Tetragonal Y3Ru2Ga from first principles

This crystal was derived from Y3Ru2In (P4/mmm) by replacing In by Ga.

PBEsol: plane-wave DFT, gave the structure
PET-OMat-S: machine-learned potential, relaxed for itself

Computing times, on virtual CPUs of a shared AMD EPYC server
Method | k-points | One run
PBEsol | 11×11×3 | 19 s on 1 CPU
r2SCAN | 11×11×3 | 32 s on 1 CPU
HSE06 | 9×9×3 | 30 s on 4 CPUs
PET-OMat-S | n/a | under 1 s on 1 CPU
PBEsol+DMFT (w2dynamics) | 12×12×4 | not given
One run is the wall time to compute the 6-atom cell from scratch, at fixed geometry with those k-points, plus any analysis of its bands, orbitals and charges, which differs between methods. DMFT's k-points and times are for primitive cells, which can have fewer atoms, and one run covers its bands and all the iterations of its loop.

The plasma energy is the unscreened one, from the bands' slopes on the Fermi surface, which was sampled on a fine grid of its own, and not on the k-mesh. It is not the plasmon's energy, which is shifted by transitions between bands. Among metals that have been measured, Drude fits to optical data mostly come within 10% of such values for simple and noble metals. They are up to about 40% lower for transition metals and their compounds, and lower still for strongly correlated ones. The mean over directions is a root mean square. The resistivity is only the part that phonons cause in a perfect, ordered crystal, by the Boltzmann equation with harmonic phonons and no thermal expansion. In tests, half of 74 compounds measured 1.1 to 2 times r2SCAN's value, or 1.2 to 2.1 times PBEsol's, in part from their defects. A quarter measured more, carbides often several times as much, and a few about a third less than was computed. The mean over directions is the inverse of the mean conductivity, and is near a polycrystal's value.

The crystal is tetragonal (P4/mmm). Its primitive cell in JSON:
{"lattice_angstrom": [[3.4255, 0.0, 0.0], [0.0, 3.4255, 0.0], [0.0, 0.0, 10.233]], "species": ["Y", "Y", "Y", "Ru", "Ru", "Ga"], "fractional": [[0.0, 0.0, 0.0], [0.0, 0.0, 0.3188], [0.0, 0.0, 0.6812], [0.5, 0.5, 0.1657], [0.5, 0.5, 0.8343], [0.5, 0.5, 0.5]]}

Property | PBEsol | PET-OMat-S
Formation energy (eV/atom) | −0.411 | −0.438
Volume per atom (Å³) | 20.01 | 20.94
Resistivity from phonons at 300 K (mean over directions), in μΩ cm | 13.3 | n/a
Drude plasma energy (mean over directions), in eV | 5.18 | n/a

It has no band gap in PBEsol, and the states at the Fermi level are mainly Y d and Ru d. It has none in HSE06 either. Dynamical mean-field theory (PBEsol+DMFT in w2dynamics; U = 4.7 eV and J = 0.62 eV on Ru d) describes the paramagnet at 600 K. Such results depend on U and J. The paramagnet is a Fermi liquid. It has a mass enhancement of 1.1 and no large unscreened d moment.

At 0 K, PBEsol finds no imaginary vibration in a supercell of 192 atoms.